Relaxed structures: MgZn3O4

Films of MgZn3O4 with (100) faces were cut to different thicknesses. Each has the bulk's composition, and bare surfaces. Indices refer to the conventional cell of the ordered crystal (Imm2). On the hexagonal axes of the simpler crystal in which Mg and Zn aren't told apart, (100) is of the type {11-20}. The in-plane lattice was held at the bulk's, and all atoms relaxed.

MgZn3O4 (Imm2), relaxed in PBEsol (Quantum ESPRESSO):
{"group": "Imm2", "cell": {"a": 3.439, "b": 8.797, "c": 5.946}, "sites": [["Mg", "2b", 0, 0.5, 0.169], ["O", "2a", 0, 0, 0.8357], ["O", "2b", 0, 0.5, 0.8308], ["O", "4d", 0, 0.2578, 0.1667], ["Zn", "2a", 0, 0, 0.1648], ["Zn", "4d", 0, 0.2497, 0.8331]]}

The (100) surface of MgZn3O4 (Imm2), 3.5 Å film, relaxed in PBEsol (Quantum ESPRESSO):
16
Lattice="5.9462 0 0 0 8.7971 0 0 0 14.7292" pbc="T T F"
O 1.972 2.06 6.397
O 1.972 6.737 6.397
O 3.994 4.399 6.451
Mg 2.053 0 6.606
O 3.989 0 6.629
Zn 2.154 4.399 6.636
Zn 3.825 2.184 6.799
Zn 3.825 6.613 6.799
Zn 0.852 2.215 7.93
Zn 0.852 6.583 7.93
Zn 5.127 0 8.093
O 1.016 4.399 8.1
Mg 5.026 4.399 8.123
O 1.021 0 8.278
O 4.946 2.339 8.332
O 4.946 6.458 8.332

The (100) surface of MgZn3O4 (Imm2), 5.2 Å film, relaxed in PBEsol (Quantum ESPRESSO):
24
Lattice="5.9462 0 0 0 8.7971 0 0 0 16.4585" pbc="T T F"
Mg 2.021 0 6.549
O 3.986 0 6.529
O 1.946 2.139 6.466
O 3.981 4.399 6.484
O 1.946 6.659 6.466
Zn 2.105 4.399 6.647
Zn 3.854 2.179 6.652
Zn 3.854 6.618 6.652
O 0.977 0 8.229
Zn 4.953 0 8.229
Zn 1.04 2.17 8.229
O 4.999 2.293 8.229
O 0.997 4.399 8.229
Mg 4.964 4.399 8.229
O 4.999 6.505 8.229
Zn 1.04 6.627 8.229
Zn 3.854 2.179 9.807
Zn 2.105 4.399 9.811
Zn 3.854 6.618 9.807
Mg 2.021 0 9.909
O 3.986 0 9.93
O 1.946 2.139 9.993
O 3.981 4.399 9.974
O 1.946 6.659 9.993

The (100) surface of MgZn3O4 (Imm2), 6.9 Å film, relaxed in PBEsol (Quantum ESPRESSO):
32
Lattice="5.9462 0 0 0 8.7971 0 0 0 18.1877" pbc="T T F"
O 1.943 2.123 6.44
O 1.943 6.674 6.44
Mg 2.015 0 6.544
O 3.981 4.399 6.485
O 3.977 0 6.573
Zn 2.113 4.399 6.65
Zn 3.839 2.173 6.701
Zn 3.839 6.624 6.701
O 0.985 0 8.235
Zn 4.972 0 8.233
Zn 1.016 2.178 8.168
O 1.011 4.399 8.218
Mg 4.962 4.399 8.208
Zn 1.016 6.619 8.168
O 4.98 2.282 8.269
O 4.98 6.516 8.269
O 2.007 2.117 9.919
O 2.007 6.68 9.919
Mg 1.989 0 9.98
O 3.984 0 9.97
Zn 3.989 2.221 10.019
Zn 1.999 4.399 9.955
O 3.958 4.399 9.953
Zn 3.989 6.577 10.019
Zn 5.086 0 11.538
Zn 0.866 2.225 11.487
Zn 0.866 6.572 11.487
O 1.003 4.399 11.615
Mg 4.989 4.399 11.643
O 1.007 0 11.702
O 4.916 2.276 11.748
O 4.916 6.521 11.748

The (100) surface of MgZn3O4 (Imm2), 8.6 Å film, relaxed in PBEsol (Quantum ESPRESSO):
40
Lattice="5.9462 0 0 0 8.7971 0 0 0 19.917" pbc="T T F"
Mg 2.01 0 6.549
O 1.935 2.13 6.46
O 3.971 4.399 6.48
O 1.935 6.667 6.46
O 3.972 0 6.557
Zn 3.836 2.176 6.68
Zn 2.103 4.399 6.669
Zn 3.836 6.621 6.68
O 0.981 0 8.235
Zn 4.966 0 8.223
Zn 1.02 2.18 8.203
O 4.982 2.286 8.243
O 1.006 4.399 8.248
Mg 4.958 4.399 8.202
O 4.982 6.511 8.243
Zn 1.02 6.617 8.203
Mg 1.982 0 9.958
O 3.998 0 9.958
O 1.99 2.136 9.958
Zn 3.978 2.205 9.958
Zn 2.011 4.399 9.958
O 3.97 4.399 9.958
Zn 3.978 6.592 9.958
O 1.99 6.661 9.958
O 0.981 0 11.682
Zn 4.966 0 11.694
Zn 1.02 2.18 11.714
O 4.982 2.286 11.674
O 1.006 4.399 11.669
Mg 4.958 4.399 11.715
O 4.982 6.511 11.674
Zn 1.02 6.617 11.714
Zn 3.836 2.176 13.237
Zn 2.103 4.399 13.248
Zn 3.836 6.621 13.237
Mg 2.01 0 13.368
O 3.972 0 13.36
O 3.971 4.399 13.437
O 1.935 2.13 13.457
O 1.935 6.667 13.457
